Crystal record: Ga4Al2PSb4As (P1)

Ga4Al2PSb4As was modelled from Ga4Al2PAs5 (R3; itself made from GaAs by substitution) by replacing 80% of the As by Sb in an ordered pattern.

How was it computed?
We optimised the atoms and lattice with plane-wave HSE06 in VASP. For comparison we relaxed it with r2SCAN (VASP).

Computing times, on virtual CPUs of a shared Intel Xeon server
Method | k-points | One run
HSE06 (VASP) | 3×3×3 | 25 min on 16 CPUs
r2SCAN (VASP) | 5×5×5 | 4 min on 8 CPUs
TASK (VASP) | 5×5×5 | 6.5 min on 4 CPUs
HSE12s (VASP) | 3×3×3 | 14 min on 16 CPUs
One run is the wall time to compute the 12-atom cell from scratch, at fixed geometry with those k-points, plus any analysis of its bands, orbitals and charges, which differs between methods. Semilocal runs correct the energies, forces and stresses of HSE06 (VASP) for a coarse k-mesh, and a single run's time leaves them out.

Spin-orbit coupling is left out of the properties listed below, though the crystal holds Sb. The formation energy's elemental references include orthorhombic P. The HSE06 k-mesh is coarse, which can put its gap about 0.05 eV off.

Where are the atoms?
The crystal is triclinic, P1 (No. 1), with a = 7.264 Å, b = 7.265 Å, c = 8.072 Å, α = 90.0°, β = 116.6°, γ = 120.0°. Its sites are Al (0.676, 0.858, 0.519), (0.351, 0.170, 0.495); P (0.749, 0.369, 0.126); Ga (0.974, 0.335, 0.994), (0.974, 0.478, 0.481), (0.670, 0.641, 0.015), (0.360, 0.020, 0.999); Sb (0.414, 0.538, 0.632), (0.085, 0.874, 0.618), (0.419, 0.711, 0.135), (0.079, 0.039, 0.114); As (0.753, 0.219, 0.629).

What does the calculation predict?
Property | Method and value
Band gap (eV) | HSE06 gives 1.04, r2SCAN gives 0.70
Formation energy (eV/atom) | HSE06 gives −0.310, r2SCAN gives −0.293
Volume per atom (Å³) | HSE06 gives 26.33, r2SCAN gives 26.33

In HSE06 the gap is direct; the valence edge is mainly Sb p; the conduction edge is mainly Ga s and Sb s. PBEsol in the program VASP disagrees on the band gap, giving 0.32 eV. Local-orbital PBEsol+D3(BJ) in the program GPAW disagrees on the band gap, giving 0.34 eV.

What is known of its stability?
At 0 K, the machine-learned potential PET-OMat-S finds no imaginary vibration at the zone centre. Its HSE06 energy of mixing from Ga4Al2PAs5 and Ga4Al2PSb5 in the R3 structure is +3 meV/atom.